Relaxed structures: Ga3Al4As7

One point defect at a time was put into Ga3Al4As7: As-on-Al antisite (site 1 of 2); Al vacancy (site 2 of 2). The perfect cell has 28 atoms. Its lattice was held, and the atoms relaxed.

A neutral As-on-Al antisite (site 1 of 2) in Ga3Al4As7 (Imm2), 28-atom cell, relaxed in r2SCAN:
28
Lattice="4.0165 0 5.6726 4.0165 0 -5.6726 -2.0082 14.0307 2.8363" pbc="T T T"
Al 2.008 1.987 -2.836
Ga 2.008 5.942 -2.828
As 2.01 10.029 -2.829
As 4.015 1.998 -1.427
As 4.017 5.983 -1.43
As 4.125 10.015 -1.324
Ga 4.016 0.004 0.001
Ga -0.001 0.079 0
Al -0.002 4.026 0.003
Al 4.018 3.992 0.004
Ga 0.004 7.977 0.002
Ga 4.013 7.966 0.003
Al 0.006 12.061 0.003
Al 4.01 12.068 0.002
As 2.003 0.024 1.406
As 6.03 0.005 1.403
As 2.006 4.014 1.409
As 6.026 3.969 1.407
As 6.025 7.881 1.383
As 2.007 8.012 1.415
As 2.008 12.029 1.416
Al 2.008 2.016 2.836
Ga 2.008 6.011 2.831
Al 2.009 10.02 2.823
As 4.017 2.052 4.238
As 4.016 6.005 4.24
As 3.912 10.018 4.343
As 2.008 12.186 7.029

A neutral As-on-Al antisite (site 1 of 2) in Ga3Al4As7 (Imm2), 28-atom cell, relaxed in PBEsol:
28
Lattice="4.0128 0 5.6612 4.0128 0 -5.6612 -2.0064 14.0291 2.8306" pbc="T T T"
Ga 2.006 5.948 -2.822
As 2.009 10.027 -2.823
As 4.012 1.995 -1.423
As 4.014 5.985 -1.43
As 4.118 10.012 -1.327
Ga 4.013 0.005 0.001
Ga -0.001 0.075 0.007
Al -0.002 4.027 0.003
Al 4.014 3.993 0.003
Ga 0.004 7.977 0
Ga 4.009 7.965 0.001
Al 0.005 12.056 0.003
Al 4.008 12.064 0.002
As 2.004 0.023 1.403
As 6.02 0.004 1.401
As 2.005 4.017 1.408
As 6.02 3.974 1.408
As 6.019 7.893 1.382
As 2.006 8.008 1.407
As 2.006 12.033 1.413
Al 2.007 2.016 2.831
Al 6.017 1.986 2.832
Ga 2.006 6.012 2.825
Al 2.007 10.019 2.81
As 4.013 2.045 4.234
As 4.01 6.007 4.229
As 3.913 10.015 4.328
As 2.006 12.17 7.029

A neutral Al vacancy (site 2 of 2) in Ga3Al4As7 (Imm2), 28-atom cell, spin-polarized, relaxed in r2SCAN:
27
Lattice="4.0165 0 5.6726 4.0165 0 -5.6726 -2.0082 14.0307 2.8363" pbc="T T T"
Ga 2.014 6.034 -2.84
Al 2.045 10.07 -2.826
As 4.001 1.995 -1.406
As 4.012 6.055 -1.396
As 4.016 10.223 -1.319
Al 0.006 3.995 0.005
Al 4.011 4.018 0.012
Ga 4.015 8.128 -0.008
As 6.026 0.005 1.368
As 2.005 3.962 1.443
As 6.028 4.014 1.42
As 1.995 8.03 1.43
As 6.039 8.047 1.425
As 1.987 12.023 1.364
Al 6.026 1.989 2.826
Ga 2.003 6.007 2.841
Al 1.971 10.062 2.849
Ga -1.975 13.973 2.825
Ga 1.975 13.98 2.828
Al 2.007 1.902 2.851
As 4.018 10.012 4.211
As 4.033 1.98 4.261
As 4.021 6.008 4.255
As -0.001 13.846 4.332
Al 4.016 12.027 5.603
Ga 4.018 8.025 5.664
As 2.025 12.023 7.031

A neutral Al vacancy (site 2 of 2) in Ga3Al4As7 (Imm2), 28-atom cell, spin-polarized, relaxed in PBEsol (doubtful):
27
Lattice="4.0128 0 5.6612 4.0128 0 -5.6612 -2.0064 14.0291 2.8306" pbc="T T T"
Al 2.046 10.12 -2.82
As 4.004 1.97 -1.397
As 4.013 6.095 -1.395
As 4.014 10.387 -1.284
Al 0.005 3.978 -0.002
Al 4.011 4.024 -0.004
Ga 4.012 8.205 -0.035
Al -0.002 12.028 0.009
As 2.131 12.033 1.288
As 2.008 3.922 1.443
As 6.022 4.019 1.423
As 1.999 8.047 1.43
As 6.028 8.078 1.426
Al 2.005 1.811 2.819
Al 6.019 1.978 2.826
Ga 2.006 5.995 2.817
Ga 6.023 6.05 2.817
Al 1.967 10.107 2.84
Ga -1.967 13.931 2.834
Ga 1.961 13.941 2.838
As 4.017 6.009 4.25
As 4.013 10.032 4.218
As 4.011 14.016 4.212
As 4.02 1.945 4.26
As -0.004 13.651 4.37
Ga 4.014 8.038 5.648
As 1.88 12.032 6.949
